Relaxed structures: La2O3

In La2O3, one La atom in 12 was replaced by Ba, Gd or Hf. All runs used one cell of 30 atoms, in which the atoms and the lattice relaxed.

Gd substituting for La in La2O3 (P-3m1), 1 in 12, spin-polarized, relaxed in PBE (VASP):
{"group": "P31m", "cell": {"a": 6.794, "c": 12.325}, "sites": [["Gd", "1a", 0, 0, 0.3717], ["La", "1a", 0, 0, 0.8767], ["La", "2b", "1/3", "2/3", 0.3768], ["La", "2b", "1/3", "2/3", 0.8746], ["La", "3c", 0, 0.6679, 0.1247], ["La", "3c", 0, 0.6703, 0.6206], ["O", "1a", 0, 0, 0.1814], ["O", "1a", 0, 0, 0.6795], ["O", "2b", "1/3", "2/3", 0.1798], ["O", "2b", "1/3", "2/3", 0.6744], ["O", "3c", 0, 0.3238, 0.4986], ["O", "3c", 0, 0.331, 0.002], ["O", "3c", 0, 0.6658, 0.8223], ["O", "3c", 0, 0.6741, 0.3251]]}

Hf substituting for La in La2O3 (P-3m1), 1 in 12, relaxed in PBE (VASP):
{"group": "P31m", "cell": {"a": 6.772, "c": 12.217}, "sites": [["Hf", "1a", 0, 0, 0.3735], ["La", "1a", 0, 0, 0.88], ["La", "2b", "1/3", "2/3", 0.3775], ["La", "2b", "1/3", "2/3", 0.8735], ["La", "3c", 0, 0.671, 0.1275], ["La", "3c", 0, 0.6803, 0.6176], ["O", "1a", 0, 0, 0.1988], ["O", "1a", 0, 0, 0.6856], ["O", "2b", "1/3", "2/3", 0.1851], ["O", "2b", "1/3", "2/3", 0.6594], ["O", "3c", 0, 0.2761, 0.4876], ["O", "3c", 0, 0.3256, 0.0059], ["O", "3c", 0, 0.6624, 0.8207], ["O", "3c", 0, 0.6891, 0.331]]}
